Relaxed structures: Ga2B4N3P3

In Ga2B4N3P3, every Ga atom was replaced by Al or In. Each began in the structure of Ga2B4N3P3, and the atoms and the lattice relaxed within its symmetry.

In2B4N3P3 (Cm), held on the lattice of Ga2B4N3P3, relaxed in PBEsol (VASP):
{"group": "Cm", "cell": {"a": 11.518, "b": 3.043, "c": 7.545, "beta": 106.08}, "sites": [["B", "2a", 0.1308, 0, 0.2199], ["B", "2a", 0.227, 0.5, 0.0088], ["B", "2a", 0.3724, 0, 0.2546], ["B", "2a", 0.4401, 0, 0.9113], ["In", "2a", 0.0487, 0, 0.5648], ["In", "2a", 0.2877, 0.5, 0.5427], ["N", "2a", 0.1747, 0, 0.424], ["N", "2a", 0.241, 0, 0.1199], ["N", "2a", 0.3877, 0.5, 0.3509], ["P", "2a", 0.0219, 0.5, 0.1596], ["P", "2a", 0.0748, 0.5, 0.8235], ["P", "2a", 0.343, 0.5, 0.87]]}
